Crystal record: CuSe3 (P4/mmm)

This crystal was modelled from AuTe3 (P4/mmm) by replacing Te by Se, then replacing Au by Cu.

Structure relaxed by PBE+D3(BJ) in the program VASP. Relaxed separately: LDA (GPAW).

Computing times, on virtual CPUs of a shared server
Method | k-points | One run
PBE+D3(BJ) (VASP) | 12×12×3 | not given
LDA (GPAW) | 12×12×3 | 58 s on 2 CPUs
r2SCAN+D3(BJ) (GPAW) | 12×12×3 | 2.3 min on 2 CPUs
One run is the wall time to compute the 4-atom cell from scratch, at fixed geometry with those k-points, plus any analysis of its bands, orbitals and charges, which differs between methods.

The density of states is a broadened average over interpolated bands, and can be 20% or more from the value at the Fermi level itself. The orbitals' densities at the program's own Fermi level add up to more than the PBE+D3(BJ) density of states. Two such values in three are over 10% too low, and some by half. PBE+D3(BJ): This metal's shear constants change too much with the k-mesh or smearing to give. The Fermi velocity is from interpolated bands, which at times puts it 10 to 20% too low.

The crystal is tetragonal, P4/mmm (No. 123), with a = 2.726 Å, c = 11.254 Å. Its sites are Se 2g (0, 0, 0.2051), 1b (0, 0, 1/2); Cu 1a (0, 0, 0).

Formation energy (eV/atom): PBE+D3(BJ) gives 0.128, LDA gives 0.105
Volume per atom (Å³): PBE+D3(BJ) gives 20.90, LDA gives 20.16
Bulk modulus (GPa): PBE+D3(BJ) gives 51
Density of states at E_F (states/eV per atom): PBE+D3(BJ) gives 0.36, LDA gives 0.35
Highest phonon at Γ (cm⁻¹): PBE+D3(BJ) gives 290
Mean Fermi velocity (10⁵ m/s): PBE+D3(BJ) gives 11.7, LDA gives 11.9

It has no band gap in PBE+D3(BJ), and the states at the Fermi level are mainly Se p.

At 0 K, PBE+D3(BJ) finds no imaginary vibration at the zone centre. In PBE+D3(BJ) it is unstable against its elements.